Tetragonal MgPd5Cd2 from first principles

This crystal was built from MgPd5Zn2 (I4/mmm) by replacing Zn by Cd.

r2SCAN: meta-GGA DFT (our DFT code), gave the structure
HSE06: hybrid DFT (our DFT code), relaxed for itself
PBEsol: plane-wave DFT (our DFT code), relaxed for itself

Computing times, on virtual CPUs of a shared AMD EPYC server
Method | k-points | One run
r2SCAN (our DFT code) | 10×10×10 | 98 s on 1 CPU
PBEsol (our DFT code) | 10×10×10 | 63 s on 1 CPU
r2SCAN (our DFT code, second run) | 10×10×10 | 52 s on 1 CPU
HSE06 (our DFT code) | 8×8×8 | 63 s on 12 CPUs
One run is the wall time to compute the 8-atom cell from scratch, at fixed geometry with those k-points, plus any analysis of its bands, orbitals and charges, which differs between methods.

HSE06 tends to make a metal's bands too wide and its moments too large, so a GGA is often nearer to measurement. The density of states is a broadened average over interpolated bands, and can be 20% or more from the value at the Fermi level itself.

Property | Method and value
Formation energy (eV/atom) | r2SCAN gives −0.477, HSE06 gives −0.610, PBEsol gives −0.447
Volume per atom (Å³) | r2SCAN gives 16.07, HSE06 gives 16.21, PBEsol gives 15.71
Bulk modulus (GPa) | r2SCAN gives 135, PBEsol gives 144
Density of states at E_F (states/eV per atom) | r2SCAN gives 0.22, HSE06 gives 0.18, PBEsol gives 0.22
Shear modulus (GPa) | r2SCAN gives 40, PBEsol gives 46
Debye temperature from elasticity (K) | r2SCAN gives 265, PBEsol gives 282

It has no band gap in r2SCAN, and the states at the Fermi level are mainly Pd d and Pd s. It has none in HSE06 either. GAM in the program VASP disagrees on the volume per atom, giving 17.37 Å³.

At 0 K, PBEsol finds no imaginary vibration at the zone centre.

The crystal is tetragonal (I4/mmm). Its primitive cell in POSCAR format:
MgPd5Cd2
1.0
-4.2742 0 0
0 4.2742 0
2.1371 -2.1371 -7.0368
Mg Cd Pd
1 2 5
Direct
0 0 0
0.7496 0.7496 0.4991
0.2504 0.2504 0.5009
0.5 0.5 0
0.8781 0.3781 0.7562
0.1219 0.6219 0.2438
0.3781 0.8781 0.7562
0.6219 0.1219 0.2438